LiAuPdO2 (Imm2)

LiAuPdO2 was built from LiAgPdO2 (Imm2; itself made from Li2PdO2 by substitution) by replacing Ag by Au.

How was it computed?
Structure relaxed by PBE in the program VASP. Also run on that structure: r2SCAN (VASP). Relaxed separately: the machine-learned potential SevenNet-0.

Computing times, on virtual CPUs of a shared server
Method | k-points | One run
PBE (VASP) | 9×9×9 | 92 s on 1 CPU
r2SCAN (VASP) | 9×9×9 | 5.1 min on 1 CPU
SevenNet-0 | n/a | under 1 s on 1 CPU
One run is the wall time to compute the 5-atom cell from scratch, at fixed geometry with those k-points, plus any analysis of its bands, orbitals and charges, which differs between methods.

A machine-learned potential finds that this structure, once disturbed, distorts and gains at least 83 meV per atom.

Where are the atoms?
The crystal is orthorhombic, Imm2 (No. 44), with a = 2.991 Å, b = 4.442 Å, c = 9.759 Å. Its sites are Li 2a (0, 0, 0.686); O 2b (1/2, 0, 0.125), 2b (0, 1/2, 0.330); Pd 2a (0, 0, 0.987); Au 2a (0, 0, 0.371). Li has 4 O at 2.05 to 2.30 Å; Pd has 4 O at 2.01 to 2.14 Å.

What does the calculation predict?
Band gap (eV): PBE gives 0.13, r2SCAN gives 0.33
Formation energy (eV/atom): PBE gives −0.612, SevenNet-0 gives −0.626
Volume per atom (Å³): PBE gives 12.97, SevenNet-0 gives 12.47

What is known of its stability?
At 0 K, SevenNet-0 finds it unstable, with imaginary vibration at the zone centre (down to 46i cm⁻¹).